Relaxed structures: CoNi2Si6

One point defect at a time was put into CoNi2Si6: Si vacancy (next to 4 Ni); Co-on-Si antisite (next to 4 Ni); Si-on-Ni antisite. The perfect cell has 36 atoms. Its lattice was held, and the atoms relaxed.

CoNi2Si6 (P-3m1), relaxed in PBE (VASP):
{"group": "P-3m1", "cell": {"a": 3.803, "c": 9.413}, "sites": [["Co", "1b", 0, 0, 0.5], ["Ni", "2d", "1/3", "2/3", 0.166], ["Si", "2c", 0, 0, 0.2569], ["Si", "2d", "1/3", "2/3", 0.4201], ["Si", "2d", "1/3", "2/3", 0.917]]}

A neutral Si vacancy (next to 4 Ni) in CoNi2Si6 (P-3m1), 36-atom cell, relaxed in PBE (VASP):
{"group": "P3m1", "cell": {"a": 7.606, "c": 9.413}, "sites": [["Co", "1b", "1/3", "2/3", 0.4983], ["Co", "3d", 0.3349, 0.1675, 0.4996], ["Ni", "1a", 0, 0, 0.172], ["Ni", "1c", "2/3", "1/3", 0.8343], ["Ni", "3d", 0.0001, 0.5, 0.1658], ["Ni", "3d", 0.1685, 0.337, 0.8328], ["Si", "1a", 0, 0, 0.4229], ["Si", "1b", "1/3", "2/3", 0.2516], ["Si", "1b", "1/3", "2/3", 0.7435], ["Si", "1c", "2/3", "1/3", 0.0833], ["Si", "1c", "2/3", "1/3", 0.5842], ["Si", "3d", 0.1634, 0.3268, 0.0817], ["Si", "3d", 0.1659, 0.3319, 0.581], ["Si", "3d", 0.3284, 0.1642, 0.7468], ["Si", "3d", 0.3327, 0.1664, 0.2549], ["Si", "3d", 0.5001, 0.0002, 0.9155], ["Si", "3d", 0.5002, 0.0005, 0.4197]]}

A neutral Co-on-Si antisite (next to 4 Ni) in CoNi2Si6 (P-3m1), 36-atom cell, spin-polarized, relaxed in PBE (VASP):
{"group": "P3m1", "cell": {"a": 7.606, "c": 9.413}, "sites": [["Co", "1a", 0, 0, 0.9215], ["Co", "1b", "1/3", "2/3", 0.494], ["Co", "3d", 0.335, 0.1675, 0.5034], ["Ni", "1a", 0, 0, 0.1824], ["Ni", "1c", "2/3", "1/3", 0.836], ["Ni", "3d", 0.0001, 0.5, 0.1633], ["Ni", "3d", 0.1725, 0.345, 0.8287], ["Si", "1a", 0, 0, 0.4263], ["Si", "1b", "1/3", "2/3", 0.2494], ["Si", "1b", "1/3", "2/3", 0.7387], ["Si", "1c", "2/3", "1/3", 0.0837], ["Si", "1c", "2/3", "1/3", 0.5866], ["Si", "3d", 0.1588, 0.3176, 0.0769], ["Si", "3d", 0.1677, 0.3354, 0.5774], ["Si", "3d", 0.322, 0.161, 0.7512], ["Si", "3d", 0.3362, 0.1681, 0.259], ["Si", "3d", 0.5002, 0.0004, 0.915], ["Si", "3d", 0.5007, 0.0014, 0.419]]}

A neutral Si-on-Ni antisite in CoNi2Si6 (P-3m1), 36-atom cell, relaxed in PBE (VASP):
{"group": "P3m1", "cell": {"a": 7.606, "c": 9.413}, "sites": [["Co", "1c", "2/3", "1/3", 0.4982], ["Co", "3d", 0.1667, 0.3335, 0.4992], ["Ni", "1b", "1/3", "2/3", 0.1677], ["Ni", "3d", 0.0001, 0.5, 0.8339], ["Ni", "3d", 0.3341, 0.1671, 0.1679], ["Si", "1a", 0, 0, 0.0941], ["Si", "1a", 0, 0, 0.5689], ["Si", "1a", 0, 0, 0.8328], ["Si", "1b", "1/3", "2/3", 0.4196], ["Si", "1b", "1/3", "2/3", 0.9199], ["Si", "1c", "2/3", "1/3", 0.2565], ["Si", "1c", "2/3", "1/3", 0.7404], ["Si", "3d", 0.0015, 0.5008, 0.0854], ["Si", "3d", 0.1674, 0.3348, 0.2569], ["Si", "3d", 0.1738, 0.3476, 0.7398], ["Si", "3d", 0.335, 0.1675, 0.4198], ["Si", "3d", 0.3456, 0.1728, 0.9203], ["Si", "3d", 0.5009, 0.0018, 0.5775]]}
